MnSn4TeSe4 (I4/m)

MnSn4TeSe4 was modelled from MnSn4Te5 (I4) by replacing 80% of the Te by Se in an ordered pattern.

Structure relaxed by r2SCAN in the program VASP. Also run on that structure: the hybrid HSE06 (VASP). Relaxed separately: PBEsol (VASP).

Computing times, on virtual CPUs of a shared Intel Xeon server
Method | k-points | One run
r2SCAN (VASP) | 5×5×5 | not given
r2SCAN (GPAW) | 5×5×5 | 9.7 min on 8 CPUs
PBEsol (VASP) | 5×5×5 | not given
HSE06 (VASP) | 3×3×3 | not given
PBEsol+DMFT (w2dynamics) | 6×6×6 | not given
One run is the wall time to compute the 10-atom cell from scratch, at fixed geometry with those k-points, plus any analysis of its bands, orbitals and charges, which differs between methods. DMFT's k-points and times are for primitive cells, which can have fewer atoms, and one run covers its bands and all the iterations of its loop.

Spin-orbit coupling is left out of the properties listed below, though the crystal holds Te. The formation energy's elemental references include antiferromagnetic fcc Mn. The spins were started parallel, and another order may lie lower.

The crystal is tetragonal (I4/m). Its primitive cell in fractional coordinates:
a, b, c = 7.381, 7.381, 7.381 Å; α, β, γ = 99.5°, 99.5°, 132.06°
Mn 0.9626 0.9626 0
Sn 0.5762 0.7677 0.4186
Sn 0.1576 0.5762 0.8085
Sn 0.349 0.1576 0.5814
Sn 0.7677 0.349 0.1915
Te 0.4626 0.4626 0
Se 0.0651 0.2341 0.374
Se 0.6911 0.0651 0.8309
Se 0.8602 0.6911 0.626
Se 0.2341 0.8602 0.1691

Property | r2SCAN | HSE06 | PBEsol
Band gap (eV) | 0.40 | 0.63 | 0.00
Formation energy (eV/atom) | −0.442 | n/a | −0.342
Spin moment per atom (μB) | 0.50 | 0.50 | 0.50
Volume per atom (Å³) | 27.28 | n/a | 25.86
Harmonic-mean hole mass (m_e) | 0.30 | n/a | n/a

In r2SCAN the conduction edge is mainly Sn p and Mn s. OFR2 in the program VASP has no result, as it failed a test of convergence. Dynamical mean-field theory (PBEsol+DMFT in w2dynamics; U = 6 eV and J = 0.76 eV on Mn d; a static U of 3 eV on Se p and 2 eV on Te p) describes the paramagnet at 600 K. Such results depend on U and J, and a gap is typically 0.6 eV off. The paramagnet is an insulator, whose states are 5% Mn d just below the gap and 0% just above. It has a gap of about 0.6 eV and unscreened d moments of up to 4.8 μB.

At 0 K, the machine-learned potential MACE-MPA-0 finds no imaginary vibration in a supercell of 80 atoms. Its r2SCAN energy of mixing from MnSn4Te5 and MnSn4Se5 in the I4 structure is +10 meV/atom.